Relaxed structures: Ge2SbBiTe5

The amount of As in Ge2SbBiTe5 was varied, by putting it in place of one Te atom (next to 3 Bi) in cells of 36 and 9 atoms. In each cell the atoms and the lattice relaxed.

As substituting for Te (next to 3 Bi) in Ge2SbBiTe5 (P3m1), 5% As, relaxed in rev-vdW-DF2 (VASP):
{"group": "P3m1", "cell": {"a": 8.523, "c": 17.211}, "sites": [["As", "1a", 0, 0, 0.4245], ["Bi", "1c", "2/3", "1/3", 0.3177], ["Bi", "3d", 0.1572, 0.3145, 0.3297], ["Ge", "1a", 0, 0, 0.0916], ["Ge", "1b", "1/3", "2/3", 0.8892], ["Ge", "3d", 0.0077, 0.5038, 0.1047], ["Ge", "3d", 0.3363, 0.1681, 0.9018], ["Sb", "1c", "2/3", "1/3", 0.6734], ["Sb", "3d", 0.166, 0.332, 0.6831], ["Te", "1a", 0, 0, 0.7981], ["Te", "1b", "1/3", "2/3", 0.1957], ["Te", "1b", "1/3", "2/3", 0.5813], ["Te", "1c", "2/3", "1/3", 0.9957], ["Te", "3d", 0.167, 0.334, 0.9955], ["Te", "3d", 0.3267, 0.1633, 0.5778], ["Te", "3d", 0.3312, 0.1656, 0.1948], ["Te", "3d", 0.5011, 0.0023, 0.7967], ["Te", "3d", 0.5018, 0.0037, 0.4269]]}

As substituting for Te (next to 3 Bi) in Ge2SbBiTe5 (P3m1), 20% As, relaxed in rev-vdW-DF2 (VASP):
9
Lattice="4.1919 0 0 -2.0959 3.6303 0 0 0 17.1075" pbc="T T T"
Ge 2.096 1.21 1.852
Te 0 2.42 3.371
Bi 0 0 5.932
As 2.096 1.21 7.409
Te 0 2.42 9.687
Sb 0 0 11.497
Te 2.096 1.21 13.49
Ge 0 2.42 15.347
Te 0 0 16.951
